Relaxed structures: Sn3PtSSe7

In Sn3PtSSe7, every Pt atom was replaced by Ti, Zr or Hf. Each began in the structure of Sn3PtSSe7, and the atoms and the lattice relaxed within its symmetry.

Sn3PtSSe7 (Cm), relaxed in r2SCAN+rVV10 (our DFT code):
{"group": "Cm", "cell": {"a": 24.895, "b": 3.776, "c": 6.529, "beta": 104.68}, "sites": [["Pt", "2a", 0.4989, 0.5, 0.9997], ["S", "2a", 0.4473, 0, 0.8056], ["Se", "2a", 0.055, 0.5, 0.2033], ["Se", "2a", 0.061, 0, 0.7482], ["Se", "2a", 0.1838, 0, 0.5136], ["Se", "2a", 0.1848, 0.5, 0.0202], ["Se", "2a", 0.3162, 0, 0.974], ["Se", "2a", 0.3172, 0.5, 0.4814], ["Se", "2a", 0.4368, 0.5, 0.2532], ["Sn", "2a", 0.2497, 0.5, 0.7474], ["Sn", "2a", 0.2515, 0, 0.2474], ["Sn", "2a", 0.4978, 0, 0.5059]]}

Sn3PtSSe7 (Cm), relaxed in rVV10 (our DFT code):
{"group": "Cm", "cell": {"a": 24.199, "b": 3.88, "c": 6.71, "beta": 105.78}, "sites": [["Pt", "2a", 0.4988, 0.5, 0.9996], ["S", "2a", 0.4449, 0, 0.803], ["Se", "2a", 0.0576, 0.5, 0.206], ["Se", "2a", 0.0643, 0, 0.753], ["Se", "2a", 0.1794, 0, 0.506], ["Se", "2a", 0.1815, 0.5, 0.0197], ["Se", "2a", 0.3196, 0, 0.9742], ["Se", "2a", 0.3214, 0.5, 0.4891], ["Se", "2a", 0.4334, 0.5, 0.2482], ["Sn", "2a", 0.2485, 0.5, 0.7466], ["Sn", "2a", 0.2528, 0, 0.2482], ["Sn", "2a", 0.4976, 0, 0.5065]]}

Sn3PtSSe7 (Cm), relaxed in rev-vdW-DF2 (CP2K):
{"group": "Cm", "cell": {"a": 24.274, "b": 3.86, "c": 6.683, "beta": 105.69}, "sites": [["Pt", "2a", 0.4984, 0.5, 0.9983], ["S", "2a", 0.4451, 0, 0.8055], ["Se", "2a", 0.0568, 0.5, 0.2027], ["Se", "2a", 0.0634, 0, 0.754], ["Se", "2a", 0.1801, 0, 0.5072], ["Se", "2a", 0.182, 0.5, 0.02], ["Se", "2a", 0.3198, 0, 0.9755], ["Se", "2a", 0.3215, 0.5, 0.4896], ["Se", "2a", 0.4336, 0.5, 0.2456], ["Sn", "2a", 0.2489, 0.5, 0.7477], ["Sn", "2a", 0.253, 0, 0.2489], ["Sn", "2a", 0.4975, 0, 0.5049]]}

Sn3TiSSe7 (Cm), relaxed in rVV10 (our DFT code):
{"group": "Cm", "cell": {"a": 24.778, "b": 3.829, "c": 6.787, "beta": 104.05}, "sites": [["S", "2a", 0.4392, 0, 0.0713], ["Se", "2a", 0.0599, 0, 0.3686], ["Se", "2a", 0.063, 0.5, 0.9338], ["Se", "2a", 0.1828, 0, 0.8486], ["Se", "2a", 0.1832, 0.5, 0.3522], ["Se", "2a", 0.3185, 0.5, 0.1372], ["Se", "2a", 0.3185, 0, 0.6353], ["Se", "2a", 0.4359, 0.5, 0.6131], ["Sn", "2a", 0.0092, 0.5, 0.5496], ["Sn", "2a", 0.2506, 0, 0.2423], ["Sn", "2a", 0.2509, 0.5, 0.7448], ["Ti", "2a", 0.4884, 0.5, 0.0032]]}

Sn3TiSSe7 (Cm), relaxed in rev-vdW-DF2 (CP2K):
{"group": "Cm", "cell": {"a": 24.769, "b": 3.817, "c": 6.765, "beta": 104.15}, "sites": [["S", "2a", 0.4392, 0, 0.0686], ["Se", "2a", 0.0598, 0, 0.3657], ["Se", "2a", 0.0626, 0.5, 0.9341], ["Se", "2a", 0.1828, 0, 0.8497], ["Se", "2a", 0.1833, 0.5, 0.3527], ["Se", "2a", 0.3185, 0, 0.6374], ["Se", "2a", 0.3187, 0.5, 0.1384], ["Se", "2a", 0.4358, 0.5, 0.6135], ["Sn", "2a", 0.009, 0.5, 0.5485], ["Sn", "2a", 0.2508, 0.5, 0.7461], ["Sn", "2a", 0.2509, 0, 0.2437], ["Ti", "2a", 0.4885, 0.5, 0.0016]]}

Sn3ZrSSe7 (Cm), relaxed in r2SCAN+rVV10 (our DFT code):
{"group": "Cm", "cell": {"a": 25.481, "b": 3.794, "c": 6.637, "beta": 103.76}, "sites": [["S", "2a", 0.4402, 0, 0.1094], ["Se", "2a", 0.0617, 0.5, 0.9113], ["Se", "2a", 0.0625, 0, 0.39], ["Se", "2a", 0.1866, 0, 0.8539], ["Se", "2a", 0.1868, 0.5, 0.3541], ["Se", "2a", 0.3143, 0, 0.6373], ["Se", "2a", 0.3144, 0.5, 0.1367], ["Se", "2a", 0.4361, 0.5, 0.5958], ["Sn", "2a", 0.0044, 0.5, 0.5204], ["Sn", "2a", 0.2503, 0.5, 0.7463], ["Sn", "2a", 0.2507, 0, 0.2448], ["Zr", "2a", 0.492, 0.5, 0]]}

Sn3ZrSSe7 (Cm), relaxed in rVV10 (our DFT code):
{"group": "Cm", "cell": {"a": 24.996, "b": 3.873, "c": 6.83, "beta": 103.78}, "sites": [["S", "2a", 0.4357, 0, 0.0902], ["Se", "2a", 0.064, 0, 0.3832], ["Se", "2a", 0.0651, 0.5, 0.9285], ["Se", "2a", 0.1834, 0.5, 0.3522], ["Se", "2a", 0.1836, 0, 0.8479], ["Se", "2a", 0.3165, 0.5, 0.1349], ["Se", "2a", 0.317, 0, 0.6312], ["Se", "2a", 0.4358, 0.5, 0.5983], ["Sn", "2a", 0.0099, 0.5, 0.5461], ["Sn", "2a", 0.2498, 0, 0.2402], ["Sn", "2a", 0.2506, 0.5, 0.7436], ["Zr", "2a", 0.4887, 0.5, 0.0037]]}

Sn3ZrSSe7 (Cm), relaxed in rev-vdW-DF2 (CP2K):
{"group": "Cm", "cell": {"a": 25.065, "b": 3.859, "c": 6.803, "beta": 103.79}, "sites": [["S", "2a", 0.4352, 0, 0.0857], ["Se", "2a", 0.0635, 0, 0.3815], ["Se", "2a", 0.0647, 0.5, 0.9306], ["Se", "2a", 0.1838, 0.5, 0.3525], ["Se", "2a", 0.1838, 0, 0.8484], ["Se", "2a", 0.3166, 0.5, 0.1351], ["Se", "2a", 0.3169, 0, 0.6319], ["Se", "2a", 0.4361, 0.5, 0.5982], ["Sn", "2a", 0.01, 0.5, 0.5477], ["Sn", "2a", 0.25, 0, 0.2407], ["Sn", "2a", 0.2507, 0.5, 0.744], ["Zr", "2a", 0.4886, 0.5, 0.0035]]}

Sn3HfSSe7 (Cm), relaxed in rVV10 (our DFT code):
{"group": "Cm", "cell": {"a": 25.012, "b": 3.864, "c": 6.808, "beta": 104.35}, "sites": [["Hf", "2a", 0.491, 0.5, 0.0038], ["S", "2a", 0.4382, 0, 0.0972], ["Se", "2a", 0.0637, 0.5, 0.9211], ["Se", "2a", 0.0645, 0, 0.3828], ["Se", "2a", 0.1833, 0, 0.8488], ["Se", "2a", 0.1835, 0.5, 0.3506], ["Se", "2a", 0.3171, 0, 0.6368], ["Se", "2a", 0.3171, 0.5, 0.1379], ["Se", "2a", 0.4345, 0.5, 0.6032], ["Sn", "2a", 0.0064, 0.5, 0.5304], ["Sn", "2a", 0.2503, 0.5, 0.7451], ["Sn", "2a", 0.2503, 0, 0.2423]]}

Sn3HfSSe7 (Cm), relaxed in rev-vdW-DF2 (CP2K):
{"group": "Cm", "cell": {"a": 25.052, "b": 3.847, "c": 6.78, "beta": 104.34}, "sites": [["Hf", "2a", 0.4908, 0.5, 0.0046], ["S", "2a", 0.4378, 0, 0.0925], ["Se", "2a", 0.0632, 0.5, 0.9242], ["Se", "2a", 0.0637, 0, 0.3813], ["Se", "2a", 0.1835, 0, 0.8485], ["Se", "2a", 0.1839, 0.5, 0.3501], ["Se", "2a", 0.3173, 0, 0.6368], ["Se", "2a", 0.3174, 0.5, 0.1374], ["Se", "2a", 0.4347, 0.5, 0.6048], ["Sn", "2a", 0.0064, 0.5, 0.5331], ["Sn", "2a", 0.2504, 0.5, 0.7446], ["Sn", "2a", 0.2508, 0, 0.2421]]}
